Relaxed structures: KLaHfFeO6

In KLaHfFeO6, every Fe atom was replaced by Sc or Bi. Each began in the structure of KLaHfFeO6, and the atoms and the lattice relaxed within its symmetry.

KLaHfFeO6 (F-43m), spin-polarized, unstable to distortion according to a learned potential, relaxed in PBEsol (VASP):
{"group": "F-43m", "cell": {"a": 7.791}, "sites": [["Fe", "4a", 0, 0, 0], ["Hf", "4b", 0, 0, 0.5], ["K", "4d", 0.25, 0.25, 0.75], ["La", "4c", 0.25, 0.25, 0.25], ["O", "24f", 0, 0, 0.2391]]}

KLaHfBiO6 (F-43m), held on the lattice of KLaHfFeO6, relaxed in PBEsol (VASP):
{"group": "F-43m", "cell": {"a": 7.791}, "sites": [["Bi", "4a", 0, 0, 0], ["Hf", "4b", 0, 0, 0.5], ["K", "4d", 0.25, 0.25, 0.75], ["La", "4c", 0.25, 0.25, 0.25], ["O", "24f", 0, 0, 0.2558]]}
